Relaxed structures from a DFT study of Y on Al's site in AlN (P63mc)

They can include metastable forms and reference structures, such as a clean host or a free molecule. Learned potentials proposed many of the starting structures, and made any amorphous part.

A periodic cell (Al31N32Y), relaxed in HSE06:
64
Lattice="7.7677 2.6908 -4.9791 -1.5535 8.0724 -4.9791 7.7677 2.6908 4.9791" pbc="T T T"
N 4.659 9.884 -8.058
N 7.776 9.872 -8.05
Al 3.119 8.969 -7.461
Al 6.21 8.989 -7.469
N 7.761 6.544 -5.655
N 4.679 6.267 -5.557
N 3.164 8.958 -5.57
N 6.205 9.024 -5.576
N 9.346 9.005 -5.571
N 10.855 11.619 -5.571
Y 7.769 4.484 -5.041
Al 3.12 7.168 -4.984
Al 9.331 7.237 -4.981
Al 6.195 7.25 -4.979
Al 4.669 9.873 -4.964
Al 7.777 9.856 -4.975
Al 10.878 9.863 -4.966
Al 12.379 12.516 -4.981
N 1.573 4.499 -3.085
N 4.659 4.481 -3.07
N 10.874 4.474 -3.071
N 3.111 7.172 -3.09
N 6.215 7.178 -3.07
N 9.304 7.167 -3.079
N 12.389 7.191 -3.09
N 4.658 9.841 -3.085
N 7.772 9.834 -3.092
N 10.873 9.867 -3.066
N 13.948 9.892 -3.09
N 7.765 4.486 -2.841
Al 3.103 3.584 -2.482
Al -0.008 3.659 -2.53
Al 1.567 6.284 -2.484
Al 4.66 6.278 -2.495
Al 10.855 6.271 -2.49
Al 3.109 8.953 -2.484
Al 6.215 8.974 -2.482
Al 9.327 8.958 -2.482
Al 12.425 8.971 -2.48
Al 6.192 3.583 -2.413
Al 9.338 3.578 -2.411
Al 7.76 6.299 -2.413
N 1.789 0.76 -0.677
N 13.748 6.151 -0.676
N 3.091 3.576 -0.581
N 4.655 6.281 -0.596
N 10.822 6.258 -0.597
N 9.359 8.924 -0.591
N 6.215 8.989 -0.581
N 6.184 3.593 -0.522
N 9.329 3.583 -0.521
N 7.748 6.301 -0.521
Al 3.179 1.768 0
Al 4.632 4.498 0.008
Al 7.759 4.489 0.024
Al 10.888 4.48 0.004
Al 6.187 7.193 0.008
Al 9.319 7.164 0.015
Al 12.354 7.153 0
Al 7.825 9.816 0
N 10.905 4.496 1.887
N 7.763 4.487 1.989
Al 6.148 3.558 2.449
Al 9.382 3.552 2.445

A periodic cell (Al31N32Y, charge -1, net moment 1 μB), relaxed in HSE06:
64
Lattice="7.7677 2.6908 -4.9791 -1.5535 8.0724 -4.9791 7.7677 2.6908 4.9791" pbc="T T T"
N 4.65 9.883 -8.06
N 7.778 9.869 -8.054
Al 6.204 8.99 -7.476
Al 3.101 8.982 -7.444
N 7.71 6.571 -5.719
N 4.657 6.282 -5.57
N 9.351 8.947 -5.561
N 3.114 8.989 -5.552
N 6.182 9.034 -5.587
N 10.87 11.598 -5.566
Y 7.846 4.528 -5.055
Al 9.332 7.096 -4.959
Al 3.099 7.193 -4.984
Al 6.181 7.256 -5.001
Al 7.786 9.825 -4.998
Al 10.87 9.838 -4.969
Al 4.64 9.878 -4.969
Al 12.381 12.522 -4.986
N 1.576 4.494 -3.111
N 4.678 4.491 -3.106
N 3.114 7.164 -3.088
N 6.226 7.173 -3.087
N 12.395 7.198 -3.099
N 4.67 9.839 -3.089
N 7.773 9.824 -3.121
N 10.87 9.881 -3.067
N 13.936 9.9 -3.12
N 10.911 4.465 -3.026
N 9.321 7.196 -3.038
N 7.755 4.469 -2.829
Al 3.123 3.595 -2.515
Al 1.569 6.264 -2.471
Al 4.668 6.275 -2.508
Al 10.86 6.269 -2.488
Al 3.128 8.945 -2.478
Al 6.226 8.971 -2.497
Al 9.327 8.973 -2.48
Al 12.418 8.98 -2.489
Al 6.19 3.582 -2.42
Al 9.346 3.589 -2.427
Al 7.783 6.287 -2.437
N 1.785 0.708 -0.739
N 13.757 6.151 -0.682
N 3.172 3.624 -0.65
N 4.667 6.291 -0.61
N 10.831 6.258 -0.598
N 9.36 8.925 -0.588
N 6.216 8.986 -0.594
N 6.197 3.595 -0.524
N 9.343 3.565 -0.531
N 7.752 6.298 -0.536
Al 3.057 1.841 0.026
Al 4.657 4.511 -0.007
Al 7.772 4.481 -0.002
Al 10.902 4.473 -0.018
Al 6.191 7.196 -0.014
Al 9.325 7.164 -0.006
Al 12.37 7.159 -0.023
Al 7.824 9.809 -0.01
N 10.904 4.502 1.861
N 7.764 4.487 1.964
Al 9.382 3.543 2.41
Al 7.751 6.356 2.413
Al 6.153 3.558 2.45

A periodic cell (Al31N32Y, charge +1, net moment 1 μB), relaxed in HSE06:
64
Lattice="7.7677 2.6908 -4.9791 -1.5535 8.0724 -4.9791 7.7677 2.6908 4.9791" pbc="T T T"
N 4.655 9.872 -8.052
N 7.773 9.863 -8.047
Al 3.116 8.959 -7.46
Al 6.207 8.988 -7.479
N 7.769 6.696 -5.701
N 4.686 6.25 -5.555
N 3.156 8.944 -5.568
N 6.212 9.015 -5.581
N 9.335 8.998 -5.577
N 10.857 11.617 -5.567
Y 7.756 4.564 -5.094
Al 3.11 7.158 -4.98
Al 4.657 9.869 -4.967
Al 7.774 9.864 -4.97
Al 10.885 9.865 -4.959
Al 12.389 12.51 -4.97
Al 6.115 7.282 -4.934
Al 9.418 7.267 -4.934
N 1.582 4.498 -3.088
N 4.66 4.471 -3.064
N 10.875 4.465 -3.068
N 3.116 7.165 -3.087
N 6.218 7.163 -3.06
N 9.305 7.155 -3.066
N 12.394 7.175 -3.087
N 4.661 9.833 -3.087
N 7.769 9.83 -3.088
N 10.869 9.853 -3.065
N 13.94 9.888 -3.092
N 7.764 4.487 -2.899
Al 3.109 3.57 -2.483
Al 1.567 6.287 -2.497
Al 4.652 6.262 -2.484
Al 10.865 6.254 -2.479
Al 3.109 8.946 -2.481
Al 6.215 8.97 -2.471
Al 9.322 8.958 -2.472
Al 12.418 8.956 -2.482
Al 6.201 3.575 -2.432
Al 9.331 3.574 -2.43
Al 7.761 6.284 -2.396
N 1.735 0.778 -0.65
N 13.79 6.155 -0.653
N 3.089 3.559 -0.577
N 4.649 6.265 -0.589
N 10.832 6.252 -0.591
N 9.347 8.928 -0.586
N 6.212 8.973 -0.578
N 6.196 3.584 -0.532
N 9.324 3.58 -0.53
N 7.749 6.287 -0.505
Al 3.173 1.751 0.013
Al 4.646 4.482 0.009
Al 7.762 4.474 0.025
Al 10.885 4.471 0.007
Al 12.358 7.137 0.015
Al 6.178 7.185 -0.001
Al 9.329 7.165 0.005
Al 7.805 9.817 0.009
N 10.896 4.483 1.895
N 7.76 4.489 2.014
Al 7.76 6.352 2.332
Al 6.145 3.54 2.456
Al 9.381 3.541 2.458

A periodic cell (Al31N32Y, charge +2), relaxed in HSE06:
64
Lattice="7.7677 2.6908 -4.9791 -1.5535 8.0724 -4.9791 7.7677 2.6908 4.9791" pbc="T T T"
N 7.769 9.819 -8.07
N 4.637 9.74 -7.832
Al 3.071 8.89 -7.397
Al 6.237 8.929 -7.414
N 7.772 6.64 -5.71
Y 7.871 4.538 -5.565
N 6.242 9.01 -5.551
N 9.389 9.048 -5.582
N 4.708 6.248 -5.534
N 3.145 8.931 -5.526
N 10.962 11.737 -5.536
Al 3.116 7.149 -4.966
Al 6.202 7.249 -4.965
Al 9.328 7.277 -4.976
Al 4.68 9.78 -5.022
Al 7.8 9.861 -5.016
Al 10.895 9.933 -4.942
Al 4.615 4.56 -4.717
Al 12.484 12.493 -4.723
N 6.313 3.655 -4.495
N 7.47 4.319 -3.242
N 1.568 4.511 -3.155
N 10.838 4.472 -3.059
N 9.281 7.112 -3.086
N 3.099 7.219 -3.077
N 6.168 7.206 -3.069
N 12.375 7.199 -3.13
N 7.78 9.809 -3.135
N 10.854 9.828 -3.054
N 4.659 9.871 -3.098
N 13.938 9.876 -3.135
N 4.521 4.539 -2.831
Al -0.007 3.766 -2.604
Al 7.682 6.291 -2.557
Al 9.311 3.507 -2.549
Al 3.011 3.559 -2.45
Al 1.589 6.288 -2.496
Al 10.875 6.269 -2.485
Al 9.319 8.916 -2.492
Al 3.118 8.996 -2.463
Al 6.207 9.006 -2.48
Al 12.423 8.958 -2.472
Al 6.021 3.484 -2.385
Al 4.614 6.348 -2.43
N 1.871 0.708 -0.723
N 7.774 6.262 -0.652
N 3.029 3.546 -0.564
N 9.334 3.613 -0.64
N 4.651 6.345 -0.565
N 10.977 6.294 -0.579
N 9.375 8.899 -0.611
N 6.222 9.021 -0.574
N 6.194 3.607 -0.379
Al 4.53 4.562 -0.079
Al 9.371 7.147 -0.054
Al 3.185 1.756 0.028
Al 7.848 4.528 -0.034
Al 10.934 4.509 -0.031
Al 6.21 7.2 -0.033
Al 7.85 9.789 -0.011
Al 6.176 3.604 1.737
N 10.926 4.491 1.853
N 7.81 4.508 1.977
Al 9.483 3.483 2.382

A periodic cell (Al31N32Y, charge -2), relaxed in HSE06:
64
Lattice="7.7677 2.6908 -4.9791 -1.5535 8.0724 -4.9791 7.7677 2.6908 4.9791" pbc="T T T"
N 4.627 9.879 -8.054
N 7.778 9.867 -8.051
Al 6.194 8.995 -7.495
N 7.764 6.536 -5.655
N 3.188 8.957 -5.604
N 6.219 9.024 -5.609
N 9.372 8.984 -5.601
N 10.841 11.597 -5.564
N 4.677 6.28 -5.548
Y 7.765 4.379 -5.211
Al 3.115 7.184 -4.997
Al 9.341 7.215 -4.987
Al 6.208 7.264 -4.952
Al 7.801 9.85 -5.02
Al 10.888 9.844 -4.963
Al 4.68 9.872 -5.004
Al 12.362 12.521 -4.975
N 4.582 9.794 -3.163
N 7.868 9.779 -3.176
N 1.577 4.522 -3.103
N 10.884 4.481 -3.052
N 9.348 7.146 -3.095
N 3.105 7.175 -3.102
N 6.209 7.247 -3.056
N 12.461 7.156 -3.072
N 10.907 9.843 -3.069
N 13.942 9.903 -3.092
N 4.624 4.502 -3.049
N 7.751 4.484 -2.936
Al 3.082 3.556 -2.483
Al 6.185 3.597 -2.467
Al 9.319 3.594 -2.467
Al -0.008 3.708 -2.541
Al 1.576 6.288 -2.5
Al 4.673 6.31 -2.496
Al 7.75 6.312 -2.495
Al 10.911 6.268 -2.477
Al 9.357 8.935 -2.504
Al 12.46 8.935 -2.473
Al 3.097 8.95 -2.482
Al 10.839 11.649 -2.499
Al 6.223 9.213 -2.406
N 1.914 0.762 -0.607
N 3.116 3.58 -0.58
N 6.202 3.596 -0.573
N 9.319 3.58 -0.578
N 13.615 6.143 -0.609
N 4.66 6.268 -0.594
N 7.741 6.32 -0.607
N 10.785 6.255 -0.588
N 9.362 8.918 -0.606
N 6.206 8.955 -0.501
Al 3.238 1.788 0.027
Al 4.668 4.484 0.029
Al 7.765 4.525 -0.025
Al 10.859 4.468 0.021
Al 6.193 7.172 0.002
Al 9.291 7.161 -0.005
Al 12.298 7.175 0.032
Al 7.824 9.826 -0.006
N 10.841 4.464 1.898
N 7.771 4.652 1.855
Al 9.181 3.445 2.524
Al 6.36 3.452 2.529

A periodic cell (Al31N32Y, charge -4), relaxed in HSE06:
64
Lattice="7.7677 2.6908 -4.9791 -1.5535 8.0724 -4.9791 7.7677 2.6908 4.9791" pbc="T T T"
N 4.612 9.84 -7.969
N 7.8 9.675 -7.804
Al 6.178 8.946 -7.409
Al 3.027 8.985 -7.395
N 7.707 6.553 -5.691
N 4.62 6.301 -5.529
N 9.419 8.91 -5.496
N 3.068 8.98 -5.49
N 6.127 8.995 -5.535
N 10.974 11.604 -5.496
Al 7.792 9.796 -5.101
Y 7.944 4.382 -4.957
Al 6.183 7.221 -4.971
Al 9.324 7.066 -4.913
Al 3.052 7.206 -4.92
Al 4.605 9.861 -4.933
Al 10.899 9.851 -4.91
Al 12.523 12.608 -4.913
Al -0.018 7.37 -4.843
N 7.76 9.789 -3.223
N 1.586 4.453 -3.067
N 4.666 4.484 -3.07
N 6.217 7.171 -3.07
N 12.385 7.238 -3.089
N 4.704 9.853 -3.067
N 13.905 9.872 -3.09
N 3.127 7.163 -3.023
N 9.319 7.23 -2.99
N 10.845 9.883 -3.01
N 11.055 4.551 -2.824
Al 9.388 3.548 -2.655
N 7.715 4.515 -2.616
Al 3.114 3.544 -2.483
Al 4.683 6.265 -2.466
Al 6.255 8.984 -2.483
Al 6.183 3.556 -2.404
Al 1.606 6.198 -2.388
Al 7.78 6.32 -2.404
Al 10.876 6.32 -2.43
Al 3.203 8.963 -2.388
Al 9.268 9.03 -2.416
Al 12.393 8.989 -2.447
N 1.799 0.754 -1.092
N 13.713 6.192 -0.711
N 3.147 3.572 -0.607
N 4.676 6.269 -0.576
N 10.808 6.34 -0.556
N 6.247 8.943 -0.606
N 6.147 3.56 -0.514
N 9.379 3.553 -0.544
N 7.757 6.35 -0.514
N 9.292 8.997 -0.511
Al 7.769 4.483 -0.191
Al 10.946 4.498 -0.122
Al 4.625 4.483 0.015
Al 6.197 7.206 0.015
Al 9.297 7.225 0.045
Al 12.372 7.178 0.008
Al 2.93 1.712 0.136
N 7.71 4.518 1.806
N 10.937 4.529 1.756
Al 9.338 3.577 2.146
Al 6.163 3.593 2.439
Al 7.737 6.319 2.439

A periodic cell (Al31N32Y, charge -3, net moment 1 μB), relaxed in HSE06:
64
Lattice="7.7677 2.6908 -4.9791 -1.5535 8.0724 -4.9791 7.7677 2.6908 4.9791" pbc="T T T"
N 4.628 9.858 -7.986
N 7.804 9.716 -7.851
Al 3.042 8.985 -7.398
Al 6.19 8.961 -7.417
N 7.752 6.549 -5.641
N 4.656 6.28 -5.522
N 9.411 8.95 -5.515
N 3.096 8.973 -5.494
N 6.144 8.992 -5.546
N 10.936 11.592 -5.515
Y 7.934 4.388 -5.134
Al 7.782 9.82 -5.097
Al 4.607 4.471 -4.945
Al 3.084 7.188 -4.935
Al 6.199 7.227 -4.945
Al 9.335 7.163 -4.914
Al 0.007 7.335 -4.862
Al 4.624 9.862 -4.933
Al 10.898 9.853 -4.906
Al 12.446 12.55 -4.913
N 7.762 9.779 -3.222
N 1.583 4.462 -3.061
N 12.387 7.222 -3.072
N 4.695 9.851 -3.061
N 13.921 9.878 -3.072
N 4.641 4.484 -3.045
N 3.13 7.162 -3.037
N 6.204 7.192 -3.045
N 9.311 7.207 -3.008
N 10.855 9.877 -3.007
N 11.024 4.528 -2.871
Al 9.316 3.591 -2.699
N 7.671 4.541 -2.717
Al 3.102 3.544 -2.469
Al -0.019 3.653 -2.519
Al 4.677 6.268 -2.456
Al 6.249 8.995 -2.469
Al 6.177 3.578 -2.407
Al 1.605 6.223 -2.411
Al 7.756 6.315 -2.406
Al 10.869 6.303 -2.438
Al 3.18 8.951 -2.411
Al 9.275 9.017 -2.419
Al 12.406 8.982 -2.44
N 1.883 0.705 -1.091
N 13.738 6.156 -0.661
N 3.107 3.56 -0.573
N 4.674 6.269 -0.557
N 10.819 6.327 -0.567
N 6.237 8.981 -0.574
N 6.151 3.568 -0.506
N 9.34 3.576 -0.544
N 7.753 6.342 -0.506
N 9.312 8.976 -0.515
Al 7.753 4.492 -0.112
Al 10.921 4.495 -0.118
Al 4.62 4.476 0.028
Al 6.2 7.214 0.028
Al 9.306 7.208 0.047
Al 2.973 1.705 0.118
N 10.946 4.532 1.757
N 7.72 4.512 1.892
Al 9.374 3.556 2.154
Al 6.148 3.571 2.46

A periodic cell (Al31N32Y, charge +1, net moment 1 μB), relaxed in HSE06:
64
Lattice="7.7677 2.6908 -4.9791 -1.5535 8.0724 -4.9791 7.7677 2.6908 4.9791" pbc="T T T"
N 7.79 9.876 -8.05
N 4.674 9.889 -8.049
Al 3.121 8.972 -7.458
Al 6.236 8.989 -7.463
N 4.7 6.269 -5.558
N 7.781 6.508 -5.636
N 3.159 8.967 -5.572
N 6.222 9.017 -5.575
N 9.351 9.003 -5.571
N 10.861 11.632 -5.579
Y 7.689 4.443 -5.1
Al 0.07 7.141 -4.969
Al 3.127 7.182 -4.985
Al 9.346 7.231 -4.973
Al 6.215 7.254 -4.967
Al 4.678 9.862 -4.983
Al 7.787 9.866 -4.976
Al 10.882 9.855 -4.964
Al 4.524 4.515 -4.939
Al 12.4 12.429 -4.939
N 1.584 4.501 -3.09
N 4.677 4.489 -3.065
N 10.887 4.483 -3.071
N 3.125 7.174 -3.092
N 6.229 7.184 -3.067
N 9.319 7.177 -3.075
N 12.394 7.201 -3.101
N 4.668 9.836 -3.098
N 7.783 9.848 -3.088
N 10.887 9.876 -3.069
N 13.969 9.895 -3.09
N 7.768 4.486 -2.898
Al 3.109 3.587 -2.477
Al 0.009 3.667 -2.526
Al 1.579 6.289 -2.485
Al 4.674 6.295 -2.488
Al 10.863 6.276 -2.502
Al 3.114 8.956 -2.499
Al 6.232 8.977 -2.487
Al 9.338 8.966 -2.486
Al 12.439 8.981 -2.487
Al 6.209 3.59 -2.401
Al 9.345 3.587 -2.436
Al 7.776 6.297 -2.437
N 1.759 0.795 -0.657
N 13.63 6.073 -0.724
N 3.106 3.588 -0.585
N 4.668 6.296 -0.594
N 10.836 6.262 -0.603
N 9.369 8.941 -0.592
N 6.23 8.998 -0.581
N 6.202 3.599 -0.509
N 9.334 3.591 -0.536
N 7.762 6.296 -0.537
Al 3.173 1.788 0.006
Al 4.636 4.512 -0.009
Al 7.78 4.496 0.019
Al 10.886 4.484 0.004
Al 6.21 7.189 0.005
Al 9.317 7.178 0.009
N 10.91 4.502 1.887
N 7.761 4.487 2.006
Al 6.149 3.556 2.327
Al 9.393 3.559 2.453

A periodic cell (Al31N32Y, charge +1, net moment 1 μB), relaxed in DD-RSH-CAM:
64
Lattice="7.7677 2.6908 -4.9791 -1.5535 8.0724 -4.9791 7.7677 2.6908 4.9791" pbc="T T T"
N 7.788 9.876 -8.052
N 4.674 9.889 -8.05
Al 3.12 8.97 -7.456
Al 6.235 8.989 -7.462
N 4.696 6.27 -5.557
N 7.776 6.501 -5.635
N 3.158 8.968 -5.571
N 6.219 9.018 -5.575
N 9.35 9 -5.571
N 10.864 11.632 -5.576
Y 7.702 4.444 -5.095
Al 0.071 7.141 -4.971
Al 3.125 7.184 -4.984
Al 9.341 7.228 -4.975
Al 6.215 7.253 -4.97
Al 4.677 9.861 -4.98
Al 7.787 9.864 -4.977
Al 10.879 9.856 -4.967
Al 4.522 4.519 -4.938
Al 12.399 12.427 -4.938
N 1.583 4.501 -3.091
N 4.676 4.489 -3.065
N 10.889 4.484 -3.07
N 3.123 7.173 -3.092
N 6.227 7.183 -3.068
N 9.319 7.179 -3.076
N 12.395 7.201 -3.101
N 4.667 9.838 -3.097
N 7.782 9.849 -3.09
N 10.886 9.875 -3.071
N 13.968 9.895 -3.09
N 7.768 4.486 -2.894
Al 3.108 3.587 -2.476
Al 0.008 3.667 -2.523
Al 1.577 6.288 -2.485
Al 4.673 6.295 -2.486
Al 10.862 6.278 -2.501
Al 3.115 8.955 -2.497
Al 6.232 8.976 -2.488
Al 9.337 8.967 -2.486
Al 12.437 8.982 -2.488
Al 6.209 3.589 -2.398
Al 9.347 3.586 -2.435
Al 7.776 6.299 -2.436
N 1.76 0.794 -0.659
N 13.64 6.082 -0.723
N 3.105 3.588 -0.585
N 4.667 6.296 -0.593
N 10.84 6.263 -0.601
N 9.368 8.939 -0.592
N 6.229 8.998 -0.581
N 6.201 3.598 -0.507
N 9.336 3.59 -0.537
N 7.762 6.299 -0.538
Al 3.174 1.787 0.006
Al 4.635 4.512 -0.007
Al 7.781 4.498 0.013
Al 10.887 4.483 0.004
Al 6.21 7.188 0.006
Al 9.318 7.175 0.008
N 10.912 4.502 1.886
N 7.764 4.487 2.002
Al 6.153 3.559 2.319
Al 9.396 3.559 2.452

A periodic cell (Al31N32Y), relaxed in DD-RSH-CAM:
64
Lattice="7.7677 2.6908 -4.9791 -1.5535 8.0724 -4.9791 7.7677 2.6908 4.9791" pbc="T T T"
N 4.659 9.884 -8.058
N 7.776 9.872 -8.05
Al 3.119 8.968 -7.461
Al 6.21 8.989 -7.469
N 7.761 6.544 -5.655
N 4.68 6.267 -5.559
N 3.164 8.958 -5.57
N 6.205 9.024 -5.576
N 9.346 9.006 -5.571
N 10.855 11.619 -5.571
Y 7.769 4.484 -5.041
Al 3.12 7.167 -4.984
Al 9.331 7.238 -4.982
Al 6.196 7.251 -4.98
Al 4.669 9.872 -4.964
Al 7.777 9.857 -4.974
Al 10.878 9.864 -4.967
Al 12.378 12.516 -4.982
N 1.573 4.499 -3.086
N 4.659 4.481 -3.07
N 10.874 4.474 -3.071
N 3.112 7.172 -3.09
N 6.216 7.178 -3.07
N 9.304 7.167 -3.079
N 12.389 7.19 -3.09
N 4.657 9.841 -3.086
N 7.773 9.834 -3.092
N 10.873 9.867 -3.067
N 13.949 9.892 -3.09
N 7.765 4.486 -2.84
Al 3.103 3.583 -2.482
Al -0.008 3.661 -2.528
Al 1.568 6.284 -2.484
Al 4.66 6.278 -2.494
Al 10.855 6.271 -2.49
Al 3.109 8.953 -2.484
Al 6.215 8.974 -2.482
Al 9.327 8.958 -2.482
Al 12.425 8.971 -2.481
Al 6.192 3.583 -2.413
Al 9.337 3.578 -2.41
Al 7.76 6.299 -2.412
N 1.789 0.76 -0.677
N 13.748 6.15 -0.676
N 3.091 3.576 -0.581
N 4.655 6.281 -0.595
N 10.822 6.258 -0.596
N 9.359 8.924 -0.591
N 6.215 8.988 -0.581
N 6.184 3.592 -0.522
N 9.329 3.583 -0.521
N 7.748 6.301 -0.522
Al 3.179 1.767 0
Al 4.632 4.498 0.009
Al 7.759 4.489 0.024
Al 10.887 4.48 0.005
Al 6.188 7.192 0.009
Al 9.32 7.165 0.015
Al 12.354 7.152 -0.001
Al 7.826 9.816 0
N 10.905 4.495 1.887
N 7.763 4.487 1.99
Al 9.383 3.551 2.447
Al 6.147 3.557 2.45

A periodic cell (Al31N32Y, charge -1, net moment 1 μB), relaxed in DD-RSH-CAM:
64
Lattice="7.7677 2.6908 -4.9791 -1.5535 8.0724 -4.9791 7.7677 2.6908 4.9791" pbc="T T T"
N 4.651 9.883 -8.061
N 7.777 9.869 -8.055
Al 6.204 8.991 -7.476
Al 3.102 8.981 -7.446
N 7.71 6.571 -5.718
N 4.659 6.28 -5.571
N 3.118 8.986 -5.554
N 6.182 9.034 -5.587
N 9.35 8.952 -5.563
N 10.869 11.6 -5.567
Y 7.847 4.528 -5.051
Al 9.332 7.102 -4.961
Al 3.1 7.191 -4.985
Al 6.182 7.257 -5.002
Al 7.785 9.827 -4.996
Al 10.87 9.841 -4.971
Al 4.642 9.877 -4.969
Al 12.379 12.522 -4.988
N 1.576 4.494 -3.111
N 4.678 4.49 -3.106
N 3.114 7.164 -3.088
N 6.225 7.173 -3.087
N 12.394 7.197 -3.1
N 4.668 9.839 -3.09
N 7.773 9.825 -3.12
N 10.87 9.879 -3.069
N 13.937 9.9 -3.12
N 10.909 4.465 -3.027
N 9.32 7.196 -3.039
N 7.754 4.469 -2.826
Al 3.123 3.595 -2.514
Al 1.57 6.265 -2.473
Al 4.668 6.274 -2.507
Al 10.859 6.268 -2.488
Al 3.126 8.945 -2.478
Al 6.225 8.971 -2.497
Al 9.328 8.972 -2.481
Al 12.418 8.98 -2.491
Al 6.19 3.582 -2.418
Al 9.344 3.59 -2.425
Al 7.783 6.287 -2.434
N 1.784 0.708 -0.737
N 13.757 6.15 -0.682
N 3.172 3.624 -0.649
N 4.667 6.29 -0.609
N 10.83 6.258 -0.597
N 9.36 8.924 -0.589
N 6.216 8.985 -0.595
N 6.197 3.594 -0.524
N 9.342 3.567 -0.531
N 7.752 6.299 -0.535
Al 3.061 1.839 0.023
Al 4.657 4.511 -0.008
Al 7.77 4.481 -0.001
Al 10.901 4.473 -0.017
Al 6.191 7.196 -0.013
Al 9.326 7.164 -0.005
Al 12.37 7.156 -0.023
Al 7.826 9.808 -0.012
N 10.903 4.501 1.862
N 7.763 4.487 1.966
Al 9.383 3.542 2.414
Al 7.751 6.358 2.417
Al 6.151 3.556 2.451

A periodic cell (Al31N32Y, charge -2), relaxed in DD-RSH-CAM:
64
Lattice="7.7677 2.6908 -4.9791 -1.5535 8.0724 -4.9791 7.7677 2.6908 4.9791" pbc="T T T"
N 4.629 9.879 -8.054
N 7.778 9.867 -8.052
Al 6.195 8.995 -7.494
N 7.765 6.536 -5.659
N 4.676 6.279 -5.55
N 3.187 8.956 -5.603
N 6.219 9.024 -5.607
N 9.371 8.985 -5.602
N 10.842 11.598 -5.565
Y 7.765 4.381 -5.207
Al 3.115 7.183 -4.997
Al 9.34 7.216 -4.989
Al 6.209 7.263 -4.956
Al 7.801 9.85 -5.017
Al 10.887 9.846 -4.965
Al 4.678 9.87 -5.003
Al 12.362 12.522 -4.975
N 4.581 9.794 -3.161
N 7.867 9.78 -3.175
N 1.577 4.523 -3.104
N 4.626 4.501 -3.051
N 10.883 4.481 -3.052
N 9.345 7.146 -3.096
N 3.105 7.174 -3.102
N 6.209 7.241 -3.059
N 12.455 7.158 -3.073
N 10.905 9.844 -3.071
N 13.943 9.904 -3.091
N 7.752 4.483 -2.93
Al 3.083 3.558 -2.484
Al 6.186 3.596 -2.463
Al 9.32 3.594 -2.463
Al -0.008 3.708 -2.544
Al 1.576 6.288 -2.5
Al 4.673 6.309 -2.496
Al 7.749 6.311 -2.491
Al 10.908 6.268 -2.478
Al 3.097 8.95 -2.484
Al 9.357 8.936 -2.506
Al 12.458 8.936 -2.476
Al 10.842 11.65 -2.498
Al 6.222 9.211 -2.407
N 1.912 0.763 -0.605
N 3.115 3.58 -0.581
N 6.202 3.595 -0.571
N 9.32 3.58 -0.575
N 13.617 6.144 -0.607
N 4.66 6.269 -0.594
N 7.742 6.321 -0.605
N 10.785 6.256 -0.588
N 9.361 8.919 -0.608
N 6.206 8.953 -0.502
Al 3.236 1.786 0.025
Al 4.667 4.484 0.029
Al 7.765 4.526 -0.023
Al 10.86 4.469 0.022
Al 6.194 7.172 0.003
Al 9.293 7.163 -0.006
Al 12.299 7.172 0.03
Al 7.824 9.827 -0.007
N 10.846 4.466 1.897
N 7.77 4.651 1.856
Al 9.184 3.445 2.525
Al 6.356 3.452 2.53

A periodic cell (Al31N32Y, charge -3, net moment 1 μB), relaxed in DD-RSH-CAM:
64
Lattice="7.7677 2.6908 -4.9791 -1.5535 8.0724 -4.9791 7.7677 2.6908 4.9791" pbc="T T T"
N 4.63 9.86 -7.987
N 7.804 9.716 -7.854
Al 3.046 8.984 -7.4
Al 6.192 8.963 -7.416
N 7.752 6.554 -5.642
N 4.656 6.28 -5.524
N 3.1 8.971 -5.497
N 6.146 8.994 -5.546
N 9.408 8.952 -5.516
N 10.933 11.593 -5.516
Y 7.931 4.389 -5.133
Al 7.781 9.822 -5.089
Al 3.085 7.187 -4.935
Al 6.2 7.229 -4.948
Al 9.334 7.166 -4.916
Al 0.007 7.329 -4.868
Al 4.625 9.861 -4.934
Al 10.896 9.853 -4.91
Al 12.443 12.549 -4.915
N 7.762 9.78 -3.216
N 1.583 4.464 -3.063
N 12.386 7.22 -3.073
N 4.693 9.85 -3.063
N 13.921 9.879 -3.073
N 4.643 4.484 -3.048
N 3.13 7.162 -3.037
N 6.205 7.19 -3.048
N 9.311 7.204 -3.009
N 10.855 9.877 -3.01
N 11.023 4.527 -2.874
Al 9.315 3.591 -2.694
N 7.671 4.541 -2.71
Al 3.102 3.547 -2.472
Al -0.019 3.655 -2.518
Al 4.677 6.268 -2.458
Al 6.246 8.992 -2.472
Al 6.178 3.58 -2.405
Al 1.602 6.225 -2.411
Al 7.756 6.313 -2.404
Al 10.869 6.3 -2.437
Al 3.178 8.953 -2.41
Al 9.277 9.013 -2.421
Al 12.406 8.981 -2.443
N 1.882 0.706 -1.083
N 13.734 6.153 -0.663
N 3.108 3.567 -0.577
N 4.674 6.27 -0.559
N 10.819 6.324 -0.567
N 6.231 8.976 -0.578
N 6.152 3.567 -0.506
N 9.34 3.576 -0.536
N 7.753 6.342 -0.506
N 9.315 8.973 -0.518
Al 7.753 4.492 -0.107
Al 10.919 4.494 -0.11
Al 4.621 4.477 0.027
Al 6.2 7.212 0.027
Al 9.307 7.207 0.046
Al 12.374 7.16 0.031
Al 2.977 1.709 0.112
N 10.946 4.531 1.763
N 7.721 4.511 1.897
Al 9.376 3.555 2.166
Al 6.146 3.569 2.461
